Relaxed structures: PbSi2Ge3

Biaxial strain was applied to PbSi2Ge3 in the (0001) plane. Positive strain is tensile. Indices refer to the conventional cell of the ordered crystal (P3m1). On the cubic axes of the simpler crystal in which Si and Pb aren't told apart, (0001) is of the type {111}. The atoms and the rest of the lattice relaxed, so that the only stress is the imposed one.

PbSi2Ge3 (P3m1), +0.75% biaxial strain in the (0001) plane, relaxed in PBE (GPAW):
{"group": "P3m1", "cell": {"a": 4.157, "c": 10.296}, "sites": [["Ge", "1a", 0, 0, 0.2237], ["Ge", "1b", "1/3", "2/3", 0.6062], ["Ge", "1c", "2/3", "1/3", 0.9159], ["Pb", "1b", "1/3", "2/3", 0.337], ["Si", "1a", 0, 0, 0.989], ["Si", "1c", "2/3", "1/3", 0.6782]]}

PbSi2Ge3 (P3m1), +1.5% biaxial strain in the (0001) plane, relaxed in PBE (GPAW):
{"group": "P3m1", "cell": {"a": 4.188, "c": 10.251}, "sites": [["Ge", "1a", 0, 0, 0.2248], ["Ge", "1b", "1/3", "2/3", 0.6062], ["Ge", "1c", "2/3", "1/3", 0.9164], ["Pb", "1b", "1/3", "2/3", 0.336], ["Si", "1a", 0, 0, 0.9889], ["Si", "1c", "2/3", "1/3", 0.6776]]}

PbSi2Ge3 (P3m1), +2.25% biaxial strain in the (0001) plane, relaxed in PBE (GPAW):
{"group": "P3m1", "cell": {"a": 4.219, "c": 10.21}, "sites": [["Ge", "1a", 0, 0, 0.2257], ["Ge", "1b", "1/3", "2/3", 0.6063], ["Ge", "1c", "2/3", "1/3", 0.9169], ["Pb", "1b", "1/3", "2/3", 0.3351], ["Si", "1a", 0, 0, 0.9888], ["Si", "1c", "2/3", "1/3", 0.6772]]}

PbSi2Ge3 (P3m1), +2.25% biaxial strain in the (0001) plane, other dimensions held, relaxed in PBE (GPAW):
{"group": "P3m1", "cell": {"a": 4.219, "c": 10.341}, "sites": [["Ge", "1a", 0, 0, 0.2245], ["Ge", "1b", "1/3", "2/3", 0.6062], ["Ge", "1c", "2/3", "1/3", 0.9163], ["Pb", "1b", "1/3", "2/3", 0.3357], ["Si", "1a", 0, 0, 0.9892], ["Si", "1c", "2/3", "1/3", 0.6781]]}
